Relaxed structures: Hg6Si2O7

A uniaxial stress strained Hg6Si2O7 along [100]. Positive strain is tensile. The atoms and the rest of the lattice relaxed, so that the only stress is the imposed one.

Hg6Si2O7 (C2/m), -1.6% uniaxial strain along [100], relaxed in PBE+D3(BJ) (VASP):
{"group": "C2/m", "cell": {"a": 11.742, "b": 7.68, "c": 6.079, "beta": 109.75}, "sites": [["Hg", "4i", 0.1154, 0, 0.0529], ["Hg", "8j", 0.1161, 0.2373, 0.5884], ["O", "2b", 0, 0.5, 0], ["O", "4i", 0.1917, 0.5, 0.8688], ["O", "8j", 0.1922, 0.3228, 0.2573], ["Si", "4i", 0.1468, 0.5, 0.1]]}

Hg6Si2O7 (C2/m), -0.8% uniaxial strain along [100], relaxed in PBE+D3(BJ) (VASP):
{"group": "C2/m", "cell": {"a": 11.837, "b": 7.64, "c": 6.105, "beta": 110.58}, "sites": [["Hg", "4i", 0.1151, 0, 0.0495], ["Hg", "8j", 0.1161, 0.2382, 0.5861], ["O", "2b", 0, 0.5, 0], ["O", "4i", 0.1922, 0.5, 0.8733], ["O", "8j", 0.1922, 0.3218, 0.2593], ["Si", "4i", 0.1467, 0.5, 0.1012]]}

Hg6Si2O7 (C2/m), +0.8% uniaxial strain along [100], relaxed in PBE+D3(BJ) (VASP):
{"group": "C2/m", "cell": {"a": 12.028, "b": 7.568, "c": 6.139, "beta": 112.12}, "sites": [["Hg", "4i", 0.1144, 0, 0.0449], ["Hg", "8j", 0.1159, 0.2394, 0.5819], ["O", "2b", 0, 0.5, 0], ["O", "4i", 0.1928, 0.5, 0.8797], ["O", "8j", 0.1923, 0.3201, 0.2622], ["Si", "4i", 0.1464, 0.5, 0.1023]]}

Hg6Si2O7 (C2/m), +1.6% uniaxial strain along [100], relaxed in PBE+D3(BJ) (VASP):
{"group": "C2/m", "cell": {"a": 12.124, "b": 7.535, "c": 6.152, "beta": 112.82}, "sites": [["Hg", "4i", 0.1142, 0, 0.0431], ["Hg", "8j", 0.1157, 0.24, 0.58], ["O", "2b", 0, 0.5, 0], ["O", "4i", 0.1929, 0.5, 0.8821], ["O", "8j", 0.1924, 0.3193, 0.2633], ["Si", "4i", 0.1462, 0.5, 0.1025]]}

Hg6Si2O7 (C2/m), +1.6% uniaxial strain along [100], other dimensions held, relaxed in PBE+D3(BJ) (VASP):
{"group": "C2/m", "cell": {"a": 12.123, "b": 7.604, "c": 6.135, "beta": 111.67}, "sites": [["Hg", "4i", 0.1145, 0, 0.0457], ["Hg", "8j", 0.1157, 0.2401, 0.5817], ["O", "2b", 0, 0.5, 0], ["O", "4i", 0.1929, 0.5, 0.8792], ["O", "8j", 0.1926, 0.3211, 0.2619], ["Si", "4i", 0.1459, 0.5, 0.1018]]}
